Relaxed structures: RbCoO6I

In RbCoO6I, every I atom was replaced by Cl or Br. Each began in the structure of RbCoO6I, and the atoms and the lattice relaxed within its symmetry.

RbCoO6I (P312), spin-polarized, relaxed in r2SCAN:
{"group": "P312", "cell": {"a": 4.973, "c": 6.442}, "sites": [["Co", "1d", "1/3", "2/3", 0.5], ["I", "1f", "2/3", "1/3", 0.5], ["O", "6l", 0.0037, 0.3837, 0.6652], ["Rb", "1a", 0, 0, 0]]}

RbCoO6I (P312), spin-polarized, relaxed in PBEsol:
{"group": "P312", "cell": {"a": 4.987, "c": 6.389}, "sites": [["Co", "1d", "1/3", "2/3", 0.5], ["I", "1f", "2/3", "1/3", 0.5], ["O", "6l", 0.0071, 0.3855, 0.6674], ["Rb", "1a", 0, 0, 0]]}

RbCoO6Cl (P312), spin-polarized, relaxed in PBEsol:
{"group": "P312", "cell": {"a": 4.672, "c": 6.327}, "sites": [["Cl", "1f", "2/3", "1/3", 0.5], ["Co", "1d", "1/3", "2/3", 0.5], ["O", "6l", 0.3905, 0.0248, 0.6546], ["Rb", "1a", 0, 0, 0]]}

RbCoO6Br (P312), spin-polarized, relaxed in PBEsol:
{"group": "P312", "cell": {"a": 4.829, "c": 6.379}, "sites": [["Br", "1f", "2/3", "1/3", 0.5], ["Co", "1d", "1/3", "2/3", 0.5], ["O", "6l", 0.3818, 0.004, 0.6622], ["Rb", "1a", 0, 0, 0]]}

RbCoO6Br (P312), held on the lattice of RbCoO6I, spin-polarized, relaxed in r2SCAN:
{"group": "P312", "cell": {"a": 4.973, "c": 6.442}, "sites": [["Br", "1f", "2/3", "1/3", 0.5], ["Co", "1d", "1/3", "2/3", 0.5], ["O", "6l", 0.3903, 0.0082, 0.6596], ["Rb", "1a", 0, 0, 0]]}

RbCoO6Br (P312), held on the lattice of RbCoO6I, spin-polarized, relaxed in PBEsol:
{"group": "P312", "cell": {"a": 4.987, "c": 6.389}, "sites": [["Br", "1f", "2/3", "1/3", 0.5], ["Co", "1d", "1/3", "2/3", 0.5], ["O", "6l", 0.3889, 0.0039, 0.6617], ["Rb", "1a", 0, 0, 0]]}
